Sr2ZrTaO6 (P4/mmm)

This crystal was derived from Sr2ZrVO6 (P4/mmm; itself made from SrVO3 by substitution) by replacing V by Ta.

The geometry is from PBEsol (VASP, 520 eV cutoff) under symmetry constraints. Values from the machine-learned potential PET-OMat-S follow a separate relaxation.

Computing times, on virtual CPUs of a shared server
Method | k-points | One run
PBEsol (VASP) | 7×7×4 | 2.2 min on 2 CPUs
PET-OMat-S | n/a | under 1 s on 1 CPU
One run is the wall time to compute the 10-atom cell from scratch, at fixed geometry with those k-points, plus any analysis of its bands, orbitals and charges, which differs between methods.

A machine-learned potential finds that this structure, once disturbed, distorts and gains at least 25 meV per atom. The density of states is a broadened average over interpolated bands, and can be 20% or more from the value at the Fermi level itself.

data_Sr2ZrTaO6
_symmetry_space_group_name_H-M 'P4/mmm'
_symmetry_Int_Tables_number 123
_cell_length_a 4.077
_cell_length_b 4.077
_cell_length_c 8.159
_cell_angle_alpha 90
_cell_angle_beta 90
_cell_angle_gamma 90
loop_
_atom_site_label
_atom_site_fract_x
_atom_site_fract_y
_atom_site_fract_z
O1 0.5 0.5 0.2438
O2 0 0.5 0.5
O3 0 0.5 0
Ta1 0.5 0.5 0
Sr1 0 0 0.2496
Zr1 0.5 0.5 0.5

Property | PBEsol | PET-OMat-S
Formation energy (eV/atom) | −3.164 | n/a
Volume per atom (Å³) | 13.56 | 13.99
Bulk modulus (GPa) | n/a | 164
Density of states at E_F (states/eV per atom) | 0.17 | n/a

It has no band gap in PBEsol, and the states at the Fermi level are mainly Ta d and Zr d.

At 0 K, PET-OMat-S finds it unstable, with imaginary vibration in a supercell of 40 atoms (down to 163i cm⁻¹).